Relaxed structures: CoPt7Ge4

Biaxial strain was applied to CoPt7Ge4 in the (001) plane. Positive strain is tensile. Indices refer to the conventional cell of the ordered crystal (Pm). The atoms and the rest of the lattice relaxed, so that the only stress is the imposed one.

CoPt7Ge4 (Pm), relaxed in PBEsol (VASP):
{"group": "Pm", "cell": {"a": 5.657, "b": 3.999, "c": 7.794, "beta": 90.66}, "sites": [["Co", "1a", 0.5374, 0, 0.6808], ["Ge", "1a", 0.2131, 0, 0.1125], ["Ge", "1a", 0.7162, 0, 0.4003], ["Ge", "1b", 0.3053, 0.5, 0.6124], ["Ge", "1b", 0.7682, 0.5, 0.8823], ["Pt", "1a", 0.0303, 0, 0.8116], ["Pt", "1a", 0.1612, 0, 0.4337], ["Pt", "1a", 0.6466, 0, 0.0724], ["Pt", "1b", 0.341, 0.5, 0.9258], ["Pt", "1b", 0.4671, 0.5, 0.3107], ["Pt", "1b", 0.8525, 0.5, 0.5741], ["Pt", "1b", 0.9611, 0.5, 0.1833]]}

CoPt7Ge4 (Pm), +1% biaxial strain in the (001) plane, relaxed in PBEsol (VASP):
{"group": "Pm", "cell": {"a": 5.713, "b": 4.04, "c": 7.692, "beta": 90.71}, "sites": [["Co", "1a", 0.538, 0, 0.6804], ["Ge", "1a", 0.2155, 0, 0.1128], ["Ge", "1a", 0.7183, 0, 0.4], ["Ge", "1b", 0.3018, 0.5, 0.6123], ["Ge", "1b", 0.7649, 0.5, 0.8819], ["Pt", "1a", 0.0283, 0, 0.8128], ["Pt", "1a", 0.1617, 0, 0.4344], ["Pt", "1a", 0.6469, 0, 0.0726], ["Pt", "1b", 0.3406, 0.5, 0.9271], ["Pt", "1b", 0.4682, 0.5, 0.312], ["Pt", "1b", 0.8537, 0.5, 0.5721], ["Pt", "1b", 0.9622, 0.5, 0.1815]]}

CoPt7Ge4 (Pm), +2% biaxial strain in the (001) plane, relaxed in PBEsol (VASP):
{"group": "Pm", "cell": {"a": 5.77, "b": 4.08, "c": 7.597, "beta": 90.79}, "sites": [["Co", "1a", 0.5387, 0, 0.6803], ["Ge", "1a", 0.2179, 0, 0.1128], ["Ge", "1a", 0.7208, 0, 0.4], ["Ge", "1b", 0.2981, 0.5, 0.6119], ["Ge", "1b", 0.7612, 0.5, 0.8816], ["Pt", "1a", 0.0259, 0, 0.8138], ["Pt", "1a", 0.1623, 0, 0.4351], ["Pt", "1a", 0.6472, 0, 0.0727], ["Pt", "1b", 0.34, 0.5, 0.9284], ["Pt", "1b", 0.4696, 0.5, 0.3132], ["Pt", "1b", 0.8549, 0.5, 0.5703], ["Pt", "1b", 0.9631, 0.5, 0.1799]]}

CoPt7Ge4 (Pm), +3% biaxial strain in the (001) plane, relaxed in PBEsol (VASP):
{"group": "Pm", "cell": {"a": 5.826, "b": 4.12, "c": 7.511, "beta": 90.92}, "sites": [["Co", "1a", 0.5388, 0, 0.6803], ["Ge", "1a", 0.2212, 0, 0.1123], ["Ge", "1a", 0.7233, 0, 0.4005], ["Ge", "1b", 0.293, 0.5, 0.6112], ["Ge", "1b", 0.758, 0.5, 0.8817], ["Pt", "1a", 0.0236, 0, 0.8147], ["Pt", "1a", 0.1624, 0, 0.4354], ["Pt", "1a", 0.6478, 0, 0.0727], ["Pt", "1b", 0.3404, 0.5, 0.9292], ["Pt", "1b", 0.4713, 0.5, 0.3147], ["Pt", "1b", 0.8555, 0.5, 0.5691], ["Pt", "1b", 0.9648, 0.5, 0.1784]]}

CoPt7Ge4 (Pm), +3% biaxial strain in the (001) plane, other dimensions held, relaxed in PBEsol (VASP):
{"group": "Pm", "cell": {"a": 5.826, "b": 4.12, "c": 7.794, "beta": 90.67}, "sites": [["Co", "1a", 0.5376, 0, 0.6737], ["Ge", "1a", 0.2171, 0, 0.1128], ["Ge", "1a", 0.7234, 0, 0.4], ["Ge", "1b", 0.2957, 0.5, 0.612], ["Ge", "1b", 0.7626, 0.5, 0.8818], ["Pt", "1a", 0.0243, 0, 0.8182], ["Pt", "1a", 0.1594, 0, 0.4322], ["Pt", "1a", 0.6419, 0, 0.0778], ["Pt", "1b", 0.3443, 0.5, 0.9252], ["Pt", "1b", 0.4713, 0.5, 0.3187], ["Pt", "1b", 0.8587, 0.5, 0.5734], ["Pt", "1b", 0.9638, 0.5, 0.1743]]}
